Relaxed structures from a DFT study of Cl on N's site in GaN (P63mc)

They can include metastable forms and reference structures, such as a clean host or a free molecule. Learned potentials proposed many of the starting structures, and made any amorphous part.

A periodic cell (ClGa36N35, charge +2), relaxed in r2SCAN:
72
Lattice="9.5516 0 0 4.7758 8.2719 0 0 0 10.3689" pbc="T T T"
Ga 4.78 4.599 0.006
N 3.201 1.844 1.946
N 6.353 1.846 1.946
Cl 9.557 1.842 1.902
N 7.945 4.606 1.943
N 11.159 4.606 1.945
N 6.37 7.333 1.943
N 12.736 7.334 1.945
N 4.776 4.594 1.957
N 9.553 7.352 1.956
Ga 4.777 0.92 2.59
Ga 3.194 3.682 2.606
Ga 6.357 3.683 2.606
Ga 4.776 6.42 2.606
Ga 7.96 6.434 2.589
Ga 11.146 6.434 2.59
Ga 1.892 0.743 2.734
Ga 7.661 0.746 2.736
Ga 9.551 4.025 2.735
N 4.782 0.922 4.537
N 3.19 3.681 4.545
N 6.371 3.682 4.546
N 4.782 6.435 4.546
N 7.967 6.439 4.536
N 11.149 6.44 4.537
N 1.613 0.913 4.593
N 7.951 0.915 4.593
N 9.556 3.701 4.594
Ga 9.558 1.843 5.189
Ga 3.22 1.863 5.212
Ga 6.344 1.864 5.213
Ga 4.78 4.599 5.197
Ga 7.931 4.616 5.213
Ga 11.182 4.616 5.213
Ga 6.37 7.321 5.213
Ga 12.745 7.321 5.212
Ga 9.558 7.358 5.194
N 3.202 1.847 7.14
N 6.352 1.849 7.141
N 4.776 4.595 7.144
N 7.942 4.607 7.141
N 11.162 4.606 7.141
N 6.369 7.332 7.141
N 12.738 7.333 7.14
N 9.553 7.353 7.142
N 9.553 1.839 7.155
Ga 1.636 0.894 7.71
Ga 7.919 0.895 7.712
Ga 9.552 3.727 7.71
Ga 4.778 0.915 7.789
Ga 3.192 3.68 7.79
Ga 6.36 3.681 7.79
Ga 4.777 6.424 7.79
Ga 7.966 6.437 7.789
Ga 11.141 6.437 7.789
N 1.629 0.904 9.678
N 4.783 0.921 9.739
N 7.939 0.907 9.68
N 3.188 3.679 9.742
N 6.373 3.679 9.742
N 9.557 3.718 9.678
N 4.782 6.438 9.741
N 7.968 6.439 9.738
N 11.148 6.44 9.739
Ga 9.56 1.845 9.867
Ga 7.96 4.602 10.349
Ga 6.373 7.351 10.349
Ga 12.742 7.353 10.35
Ga 3.194 1.843 10.35
Ga 6.371 1.844 10.351
Ga 11.154 4.603 10.35
Ga 9.557 7.357 10.367

A periodic cell (ClGa36N35), relaxed in r2SCAN:
72
Lattice="9.5516 0 0 4.7758 8.2719 0 0 0 10.3689" pbc="T T T"
Ga 3.178 1.824 0.014
Ga 6.393 1.834 0.026
Ga 4.772 4.595 0.026
Ga 11.127 4.598 0.019
Ga 9.559 7.358 0.019
Ga 12.745 7.382 0.032
Cl 10.132 2.15 1.378
N 7.951 4.607 1.943
N 6.38 7.337 1.945
N 3.26 1.815 1.992
N 6.409 1.826 1.97
N 4.781 4.604 1.969
N 11.149 4.66 1.998
N 9.557 7.353 1.965
N 12.745 7.409 1.979
Ga 4.846 0.912 2.606
Ga 3.191 3.682 2.596
Ga 6.368 3.654 2.596
Ga 7.974 6.435 2.584
Ga 4.756 6.451 2.597
Ga 11.173 6.489 2.606
Ga 1.789 0.783 2.734
Ga 9.516 3.87 2.739
Ga 8.045 0.988 2.788
N 3.185 3.678 4.546
N 6.35 3.67 4.55
N 7.956 6.432 4.534
N 1.6 0.909 4.629
N 4.76 0.907 4.554
N 9.55 3.695 4.642
N 4.761 6.424 4.551
N 11.127 6.427 4.554
N 7.864 0.863 4.786
Ga 6.306 1.849 5.233
Ga 9.494 1.808 5.151
Ga 3.213 1.86 5.196
Ga 4.771 4.593 5.198
Ga 7.91 4.608 5.196
Ga 11.177 4.613 5.198
Ga 6.353 7.305 5.194
Ga 12.713 7.296 5.232
Ga 9.55 7.351 5.201
N 3.212 1.855 7.127
N 7.909 4.614 7.123
N 11.175 4.61 7.13
N 6.361 7.296 7.119
N 9.549 1.834 7.205
N 6.313 1.864 7.171
N 4.767 4.589 7.156
N 9.547 7.348 7.159
N 12.731 7.291 7.17
Ga 1.669 0.859 7.641
Ga 9.541 3.769 7.643
Ga 7.869 0.865 7.666
Ga 4.764 0.915 7.819
Ga 3.183 3.675 7.809
Ga 6.348 3.679 7.814
Ga 4.769 6.413 7.814
Ga 7.957 6.43 7.801
Ga 11.136 6.423 7.822
N 1.67 0.856 9.572
N 7.926 0.901 9.639
Ga 9.563 1.841 9.588
N 9.54 3.769 9.579
N 7.968 6.435 9.745
N 4.786 0.922 9.76
N 3.174 3.672 9.763
N 6.367 3.679 9.759
N 4.777 6.436 9.759
N 11.152 6.443 9.764
Ga 7.967 4.593 10.353
Ga 6.372 7.357 10.352

A periodic cell (ClGa70N69, charge +2), relaxed in r2SCAN:
140
Lattice="9.5516 5.5146 -5.1844 3.1839 11.0292 5.1844 11.1435 -2.7573 5.1844" pbc="T T T"
Cl 9.55 7.353 -3.275
N 7.935 4.552 -3.241
N 11.16 4.558 -3.241
Ga 6.329 3.617 -2.595
Ga 9.55 3.666 -2.579
Ga 7.622 6.24 -2.462
Ga 11.479 6.242 -2.458
N 1.627 0.899 -0.687
N 12.735 3.677 -0.651
N 6.363 3.672 -0.643
N 9.549 3.68 -0.637
N 15.914 3.673 -0.643
N 7.939 6.42 -0.609
N 11.167 6.421 -0.605
N 14.334 6.436 -0.639
N 9.554 9.216 -0.604
N 12.737 9.19 -0.63
N 11.151 11.951 -0.639
Ga 3.2 1.838 -0.015
Ga 6.372 1.832 -0.001
Ga 9.545 1.833 -0.014
Ga 12.745 1.839 -0.015
Ga 4.774 4.593 0.002
Ga 7.955 4.563 0.033
Ga 11.144 4.561 0.031
Ga 14.324 4.596 -0.006
Ga 17.495 4.596 -0.02
Ga 6.338 7.364 0.033
Ga 9.553 7.353 -0.014
Ga 12.766 7.37 0.039
Ga 15.925 7.359 0.007
Ga 7.931 10.127 0.031
Ga 11.174 10.127 0.039
Ga 14.335 10.114 0.01
Ga 12.744 12.869 0.007
N 4.776 -0.919 1.95
N 3.233 1.842 1.948
N 6.395 1.846 1.948
N 9.544 1.853 1.936
N 12.751 1.853 1.936
N 1.62 4.636 1.948
N 14.3 4.606 1.943
N 17.46 4.597 1.943
N 9.552 7.353 1.926
N 19.079 7.386 1.944
N 17.494 10.122 1.943
N 9.547 12.838 1.943
N 15.921 12.847 1.943
N 15.915 1.836 1.953
N 4.772 4.594 1.952
N 7.952 4.596 1.964
N 11.133 4.593 1.963
N 6.365 7.346 1.964
N 12.738 7.357 1.97
N 15.924 7.354 1.958
N 7.952 10.102 1.963
N 11.148 10.11 1.97
N 14.324 10.108 1.959
N 12.738 12.872 1.958
Ga 11.146 0.974 2.521
Ga 4.845 0.917 2.595
Ga 7.972 0.918 2.585
Ga 14.323 0.916 2.586
Ga 3.197 3.684 2.613
Ga 6.364 3.678 2.601
Ga 9.54 3.683 2.599
Ga 12.724 3.684 2.594
Ga 15.848 3.673 2.59
Ga 4.776 6.43 2.601
Ga 7.965 6.436 2.587
Ga 11.14 6.435 2.587
Ga 14.328 6.437 2.594
Ga 17.501 6.438 2.606
Ga 6.368 9.178 2.599
Ga 9.551 9.187 2.587
Ga 12.74 9.194 2.608
Ga 15.915 9.196 2.595
Ga 19.074 9.245 2.584
Ga 7.961 11.935 2.594
Ga 11.147 11.948 2.593
Ga 14.329 11.942 2.595
Ga 17.514 11.95 2.585
Ga 15.952 14.653 2.584
Ga 20.697 6.82 2.727
N 9.518 -1.859 4.494
N 7.965 0.916 4.546
N 14.322 0.915 4.546
N 11.145 0.958 4.497
N 6.367 3.675 4.548
N 9.549 3.679 4.547
N 12.736 3.68 4.545
N 15.915 3.673 4.541
N 4.775 6.431 4.548
N 7.965 6.435 4.535
N 11.139 6.432 4.534
N 14.329 6.43 4.539
N 17.514 6.428 4.547
N 3.185 9.195 4.546
N 6.37 9.185 4.547
N 9.549 9.185 4.534
N 19.105 9.188 4.533
N 7.964 11.944 4.545
N 11.142 11.949 4.538
N 17.516 11.95 4.535
N 20.691 11.944 4.541
N 12.737 9.19 4.559
N 15.92 9.192 4.552
N 14.33 11.947 4.552
Ga 11.144 -0.92 4.686
Ga 9.543 1.851 5.167
Ga 12.744 1.852 5.169
Ga 7.954 4.603 5.177
Ga 11.141 4.602 5.179
Ga 14.325 4.601 5.183
Ga 6.373 7.343 5.177
Ga 12.731 7.342 5.166
Ga 15.912 7.349 5.171
Ga 9.553 7.352 5.179
Ga 4.784 10.095 5.167
Ga 7.964 10.103 5.179
Ga 11.133 10.111 5.166
Ga 14.327 10.109 5.187
Ga 17.517 10.117 5.169
Ga 20.695 10.106 5.179
Ga 19.1 12.865 5.181
Ga 22.28 12.852 5.164
N 11.144 4.595 7.135
N 14.348 4.615 7.133
N 12.733 7.333 7.118
N 15.928 7.338 7.121
N 9.551 7.352 7.131
N 11.125 10.117 7.118
N 17.532 10.116 7.12
N 14.33 10.111 7.173
Ga 12.69 9.165 7.7
Ga 15.968 9.166 7.705
Ga 12.768 3.737 7.779
Ga 11.136 6.434 7.772
Ga 14.333 6.445 7.77
Ga 9.548 9.184 7.772

A periodic cell (ClGa36N35, charge +2), relaxed in HSE06:
72
Lattice="9.5516 0 0 4.7758 8.2719 0 0 0 10.3689" pbc="T T T"
Ga 4.78 4.599 0.006
N 3.201 1.844 1.946
N 6.353 1.846 1.946
Cl 9.557 1.842 1.902
N 7.945 4.606 1.943
N 11.159 4.606 1.945
N 6.37 7.333 1.943
N 12.736 7.334 1.945
N 4.776 4.594 1.957
N 9.553 7.352 1.956
Ga 4.777 0.92 2.59
Ga 3.194 3.682 2.606
Ga 6.357 3.683 2.606
Ga 4.776 6.42 2.606
Ga 7.96 6.434 2.589
Ga 11.146 6.434 2.59
Ga 1.892 0.743 2.734
Ga 7.661 0.746 2.736
Ga 9.551 4.025 2.735
N 4.782 0.922 4.537
N 3.19 3.681 4.545
N 6.371 3.682 4.546
N 4.782 6.435 4.546
N 7.967 6.439 4.536
N 11.149 6.44 4.537
N 1.613 0.913 4.593
N 7.951 0.915 4.593
N 9.556 3.701 4.594
Ga 9.558 1.843 5.189
Ga 3.22 1.863 5.212
Ga 6.344 1.864 5.213
Ga 4.78 4.599 5.197
Ga 7.931 4.616 5.213
Ga 11.182 4.616 5.213
Ga 6.37 7.321 5.213
Ga 12.745 7.321 5.212
Ga 9.558 7.358 5.194
N 3.202 1.847 7.14
N 6.352 1.849 7.141
N 4.776 4.595 7.144
N 7.942 4.607 7.141
N 11.162 4.606 7.141
N 6.369 7.332 7.141
N 12.738 7.333 7.14
N 9.553 7.353 7.142
N 9.553 1.839 7.155
Ga 1.636 0.894 7.71
Ga 7.919 0.895 7.712
Ga 9.552 3.727 7.71
Ga 4.778 0.915 7.789
Ga 3.192 3.68 7.79
Ga 6.36 3.681 7.79
Ga 4.777 6.424 7.79
Ga 7.966 6.437 7.789
Ga 11.141 6.437 7.789
N 1.629 0.904 9.678
N 4.783 0.921 9.739
N 7.939 0.907 9.68
N 3.188 3.679 9.742
N 6.373 3.679 9.742
N 9.557 3.718 9.678
N 4.782 6.438 9.741
N 7.968 6.439 9.738
N 11.148 6.44 9.739
Ga 9.56 1.845 9.867
Ga 7.96 4.602 10.349
Ga 6.373 7.351 10.349
Ga 12.742 7.353 10.35
Ga 3.194 1.843 10.35
Ga 6.371 1.844 10.351
Ga 11.154 4.603 10.35
Ga 9.557 7.357 10.367

A periodic cell (ClGa36N35, charge +1, net moment 1 μB), relaxed in HSE06:
72
Lattice="9.5516 0 0 4.7758 8.2719 0 0 0 10.3689" pbc="T T T"
Ga 4.787 4.601 0.004
N 3.211 1.85 1.943
Cl 9.564 1.846 1.898
N 6.357 1.852 1.942
N 7.95 4.613 1.941
N 11.169 4.612 1.941
N 6.377 7.334 1.94
N 12.744 7.334 1.94
N 9.561 7.357 1.947
N 4.783 4.598 1.955
Ga 4.784 0.921 2.589
Ga 3.202 3.685 2.603
Ga 6.364 3.686 2.603
Ga 4.784 6.423 2.604
Ga 7.97 6.439 2.59
Ga 11.152 6.438 2.589
Ga 1.911 0.74 2.736
Ga 7.653 0.739 2.739
Ga 9.559 4.043 2.735
N 4.787 0.925 4.538
N 3.196 3.683 4.543
N 6.377 3.684 4.544
N 4.787 6.436 4.545
N 7.97 6.441 4.539
N 11.155 6.441 4.537
N 1.619 0.914 4.594
N 7.956 0.915 4.595
N 9.562 3.701 4.593
Ga 9.563 1.844 5.193
Ga 3.224 1.864 5.209
Ga 6.351 1.864 5.21
Ga 4.787 4.601 5.193
Ga 7.939 4.617 5.209
Ga 11.187 4.617 5.209
Ga 6.375 7.324 5.211
Ga 12.751 7.324 5.211
Ga 9.564 7.36 5.187
N 3.209 1.851 7.138
N 6.359 1.852 7.139
N 4.784 4.598 7.14
N 7.95 4.61 7.138
N 11.17 4.609 7.138
N 6.376 7.335 7.139
N 12.745 7.336 7.14
N 9.56 7.356 7.136
N 9.56 1.842 7.168
Ga 1.646 0.895 7.71
Ga 7.923 0.896 7.711
Ga 9.559 3.734 7.708
Ga 4.784 0.917 7.783
Ga 3.2 3.684 7.786
Ga 6.368 3.684 7.786
Ga 4.784 6.426 7.786
Ga 7.973 6.44 7.783
Ga 11.147 6.44 7.783
N 1.635 0.906 9.677
N 4.787 0.924 9.732
N 7.942 0.909 9.678
N 3.195 3.682 9.736
N 6.379 3.682 9.737
N 9.562 3.722 9.676
N 4.787 6.44 9.736
N 7.973 6.441 9.73
N 11.154 6.441 9.732
Ga 9.565 1.847 9.842
Ga 3.201 1.846 10.348
Ga 6.374 1.847 10.348
Ga 7.965 4.606 10.347
Ga 11.16 4.605 10.347
Ga 6.38 7.352 10.347
Ga 12.747 7.354 10.347
Ga 9.564 7.36 10.359

A periodic cell (ClGa36N35), relaxed in HSE06:
72
Lattice="9.5516 0 0 4.7758 8.2719 0 0 0 10.3689" pbc="T T T"
Ga 3.178 1.828 0.017
Ga 6.389 1.834 0.029
Ga 4.774 4.597 0.031
Ga 11.13 4.597 0.022
Ga 9.557 7.356 0.021
Ga 12.743 7.38 0.035
Cl 10.19 2.18 1.374
N 7.954 4.605 1.942
N 6.382 7.339 1.944
N 3.268 1.812 1.997
N 6.403 1.828 1.969
N 4.782 4.605 1.975
N 11.149 4.665 2.003
N 9.556 7.352 1.969
N 12.745 7.406 1.979
Ga 4.854 0.915 2.607
Ga 6.37 3.649 2.597
Ga 3.191 3.683 2.598
Ga 7.972 6.431 2.581
Ga 4.753 6.457 2.599
Ga 11.18 6.494 2.606
Ga 1.798 0.779 2.733
Ga 9.514 3.873 2.738
Ga 8.078 1.014 2.79
N 3.185 3.678 4.549
N 7.956 6.431 4.533
N 1.609 0.904 4.621
N 4.758 0.906 4.558
N 6.351 3.669 4.554
N 9.55 3.705 4.636
N 4.761 6.425 4.554
N 11.126 6.426 4.557
N 7.847 0.854 4.803
Ga 9.487 1.805 5.109
Ga 6.303 1.845 5.24
Ga 3.21 1.857 5.195
Ga 4.772 4.594 5.195
Ga 7.912 4.608 5.195
Ga 11.173 4.612 5.198
Ga 6.354 7.305 5.192
Ga 12.708 7.295 5.239
Ga 9.549 7.35 5.202
N 3.209 1.852 7.127
N 7.91 4.61 7.123
N 11.17 4.609 7.131
N 6.359 7.298 7.118
N 9.546 1.832 7.187
N 6.306 1.86 7.178
N 4.763 4.588 7.154
N 9.544 7.346 7.159
N 12.725 7.287 7.178
Ga 1.657 0.865 7.641
Ga 9.54 3.755 7.644
Ga 7.875 0.869 7.657
Ga 4.759 0.911 7.819
Ga 3.18 3.674 7.805
Ga 6.344 3.678 7.809
Ga 4.766 6.412 7.81
Ga 7.956 6.429 7.794
Ga 11.131 6.422 7.823
N 1.665 0.861 9.572
N 7.922 0.9 9.636
Ga 9.556 1.837 9.617
N 9.542 3.762 9.579
N 7.966 6.434 9.741
N 4.781 0.921 9.761
N 3.176 3.674 9.762
N 6.366 3.68 9.757
N 4.777 6.436 9.758
N 11.149 6.44 9.766
Ga 7.966 4.591 10.348
Ga 6.37 7.358 10.347

A periodic cell (ClGa36N35, charge +2), relaxed in DD-RSH-CAM:
72
Lattice="9.5516 0 0 4.7758 8.2719 0 0 0 10.3689" pbc="T T T"
Ga 4.781 4.599 0.005
N 3.198 1.843 1.947
N 6.355 1.844 1.948
Cl 9.556 1.841 1.897
N 7.947 4.604 1.946
N 11.156 4.604 1.946
N 6.37 7.337 1.946
N 12.736 7.338 1.947
N 4.775 4.594 1.958
N 9.552 7.352 1.957
Ga 4.777 0.924 2.586
Ga 3.194 3.682 2.607
Ga 6.357 3.683 2.608
Ga 4.777 6.42 2.608
Ga 7.957 6.432 2.585
Ga 11.149 6.431 2.585
Ga 1.89 0.745 2.736
Ga 7.665 0.748 2.738
Ga 9.551 4.021 2.736
N 4.783 0.923 4.535
N 3.191 3.681 4.549
N 6.373 3.682 4.549
N 4.782 6.436 4.549
N 7.968 6.439 4.534
N 11.15 6.439 4.534
N 1.614 0.912 4.596
N 7.95 0.914 4.596
N 9.557 3.701 4.596
Ga 9.558 1.843 5.195
Ga 3.219 1.862 5.214
Ga 6.344 1.863 5.215
Ga 4.781 4.599 5.196
Ga 7.933 4.616 5.214
Ga 11.182 4.616 5.214
Ga 6.371 7.32 5.215
Ga 12.744 7.321 5.215
Ga 9.558 7.358 5.19
N 3.203 1.848 7.142
N 6.35 1.848 7.143
N 4.776 4.595 7.145
N 7.942 4.607 7.143
N 11.162 4.607 7.142
N 6.369 7.33 7.143
N 12.736 7.331 7.143
N 9.553 7.353 7.138
N 9.553 1.838 7.164
Ga 1.639 0.892 7.708
Ga 7.916 0.893 7.71
Ga 9.552 3.73 7.707
Ga 4.777 0.912 7.786
Ga 3.193 3.681 7.788
Ga 6.36 3.682 7.789
Ga 4.777 6.424 7.789
Ga 7.968 6.438 7.786
Ga 11.138 6.438 7.786
N 1.627 0.906 9.677
N 4.783 0.922 9.738
N 7.938 0.908 9.679
N 3.188 3.68 9.743
N 6.375 3.68 9.743
N 9.557 3.716 9.677
N 4.782 6.438 9.743
N 7.968 6.44 9.736
N 11.149 6.44 9.737
Ga 9.558 1.843 9.861
Ga 3.195 1.844 10.348
Ga 6.368 1.845 10.349
Ga 7.96 4.604 10.347
Ga 11.153 4.604 10.348
Ga 6.374 7.351 10.347
Ga 12.741 7.351 10.348
Ga 9.558 7.357 10.363

A periodic cell (ClGa36N35, charge +1, net moment 1 μB), relaxed in DD-RSH-CAM:
72
Lattice="9.5516 0 0 4.7758 8.2719 0 0 0 10.3689" pbc="T T T"
Ga 4.787 4.601 0.003
N 3.21 1.849 1.943
Cl 9.564 1.846 1.896
N 6.358 1.851 1.943
N 7.951 4.612 1.942
N 11.168 4.611 1.942
N 6.377 7.335 1.942
N 12.743 7.336 1.941
N 9.561 7.357 1.948
N 4.783 4.598 1.956
Ga 4.784 0.922 2.588
Ga 3.202 3.685 2.602
Ga 6.365 3.686 2.602
Ga 4.784 6.423 2.603
Ga 7.969 6.439 2.588
Ga 11.152 6.437 2.587
Ga 1.909 0.741 2.736
Ga 7.656 0.741 2.739
Ga 9.559 4.04 2.735
N 4.787 0.925 4.537
N 3.197 3.684 4.544
N 6.377 3.684 4.545
N 4.787 6.436 4.546
N 7.971 6.441 4.538
N 11.155 6.441 4.537
N 1.619 0.915 4.596
N 7.955 0.915 4.596
N 9.563 3.701 4.595
Ga 9.563 1.844 5.195
Ga 3.224 1.864 5.208
Ga 6.351 1.865 5.21
Ga 4.787 4.601 5.193
Ga 7.939 4.617 5.209
Ga 11.187 4.617 5.209
Ga 6.375 7.323 5.21
Ga 12.751 7.323 5.211
Ga 9.564 7.36 5.187
N 3.209 1.851 7.138
N 6.358 1.852 7.139
N 4.784 4.598 7.141
N 7.949 4.61 7.138
N 11.17 4.61 7.138
N 6.376 7.335 7.14
N 12.744 7.335 7.14
N 9.56 7.356 7.137
N 9.56 1.842 7.172
Ga 1.647 0.895 7.709
Ga 7.922 0.896 7.71
Ga 9.559 3.735 7.707
Ga 4.784 0.917 7.783
Ga 3.2 3.684 7.785
Ga 6.368 3.685 7.786
Ga 4.784 6.426 7.786
Ga 7.973 6.44 7.783
Ga 11.148 6.439 7.784
N 1.635 0.906 9.676
N 4.787 0.925 9.733
N 7.942 0.909 9.677
N 3.194 3.682 9.737
N 6.379 3.682 9.738
N 9.562 3.721 9.675
N 4.787 6.441 9.737
N 7.973 6.441 9.732
N 11.154 6.441 9.733
Ga 9.565 1.847 9.838
Ga 3.2 1.846 10.347
Ga 6.374 1.846 10.348
Ga 7.965 4.606 10.346
Ga 11.159 4.605 10.346
Ga 6.38 7.353 10.346
Ga 12.747 7.354 10.346
Ga 9.564 7.36 10.359

A periodic cell (ClGa36N35), relaxed in DD-RSH-CAM:
72
Lattice="9.5516 0 0 4.7758 8.2719 0 0 0 10.3689" pbc="T T T"
Ga 3.175 1.828 0.016
Ga 6.39 1.833 0.025
Ga 4.774 4.597 0.034
Ga 11.13 4.595 0.021
Ga 9.557 7.357 0.019
Ga 12.743 7.381 0.032
Cl 10.147 2.16 1.381
N 7.955 4.606 1.941
N 6.382 7.34 1.943
N 3.255 1.813 1.997
N 6.406 1.824 1.97
N 4.784 4.606 1.98
N 11.145 4.655 2.002
N 9.557 7.353 1.97
N 12.742 7.408 1.98
Ga 4.844 0.917 2.602
Ga 3.191 3.682 2.598
Ga 6.373 3.65 2.598
Ga 7.971 6.432 2.578
Ga 4.756 6.458 2.599
Ga 11.176 6.484 2.603
Ga 1.79 0.78 2.738
Ga 9.513 3.873 2.743
Ga 8.056 0.996 2.785
N 3.188 3.68 4.55
N 7.959 6.433 4.53
N 1.609 0.905 4.63
N 4.763 0.907 4.554
N 6.351 3.67 4.554
N 9.551 3.704 4.644
N 4.761 6.425 4.555
N 11.128 6.429 4.554
N 7.86 0.86 4.787
Ga 9.495 1.81 5.13
Ga 6.308 1.846 5.238
Ga 3.214 1.858 5.195
Ga 4.774 4.595 5.199
Ga 7.911 4.61 5.195
Ga 11.176 4.614 5.198
Ga 6.357 7.303 5.191
Ga 12.712 7.298 5.237
Ga 9.55 7.351 5.203
N 3.212 1.853 7.126
N 7.91 4.612 7.122
N 11.173 4.611 7.131
N 6.36 7.297 7.117
N 9.548 1.833 7.2
N 6.307 1.862 7.176
N 4.764 4.588 7.159
N 9.546 7.346 7.16
N 12.727 7.287 7.175
Ga 1.665 0.862 7.64
Ga 9.542 3.765 7.643
Ga 7.87 0.866 7.655
Ga 4.761 0.912 7.819
Ga 3.181 3.674 7.806
Ga 6.346 3.679 7.811
Ga 4.769 6.413 7.811
Ga 7.957 6.429 7.794
Ga 11.133 6.423 7.823
N 1.667 0.86 9.57
N 7.923 0.901 9.631
Ga 9.56 1.839 9.598
N 9.542 3.765 9.578
N 7.967 6.436 9.741
N 4.78 0.922 9.761
N 3.178 3.675 9.762
N 6.366 3.679 9.759
N 4.776 6.435 9.759
N 11.15 6.439 9.766
Ga 7.966 4.593 10.347
Ga 6.371 7.358 10.346
